Cs4RuPtF12 (P-3m1)

This crystal was modelled from Cs4IrPtF12 (P-3m1; itself made from Cs2IrF6 by substitution) by replacing Ir by Ru.

The geometry is from PBE (420 eV cutoff) under symmetry constraints. Values from the machine-learned potential SevenNet-l3i5 follow a separate relaxation.

Computing times, on virtual CPUs of a shared Intel Xeon (Granite Rapids) server
Method | k-points | One run
PBE | 6×6×3 | 2.2 min on 2 CPUs
r2SCAN | 6×6×3 | 2.2 min on 4 CPUs
HSE06+D3(BJ) | 3×3×2 | 3.8 min on 4 CPUs
SevenNet-l3i5 | n/a | under 1 s on 1 CPU
One run is the wall time to compute the 18-atom cell from scratch, at fixed geometry with those k-points, plus any analysis of its bands, orbitals and charges, which differs between methods.

The spins were started parallel, and another order may lie lower.

Trigonal, P-3m1 (No. 164), with a = 6.340 Å, c = 10.501 Å
F 6i (0.2943, 0.1472, 0.1039), 6i (0.1498, 0.2997, 0.3966)
Cs 2d (1/3, 2/3, 0.1445), 2d (2/3, 1/3, 0.3550)
Ru 1a (0, 0, 0)
Pt 1b (0, 0, 1/2)

Ru has 6 F at 1.95 Å; Pt has 6 F at 1.97 Å.

Formation energy (eV/atom): PBE gives −2.265, SevenNet-l3i5 gives −2.307
Spin moment per atom (μB): PBE gives 0.11
Volume per atom (Å³): PBE gives 20.31, SevenNet-l3i5 gives 20.06
Bulk modulus (GPa): SevenNet-l3i5 gives 17

It has no band gap in PBE.

At 0 K, PBE finds almost no stiffness against one strain.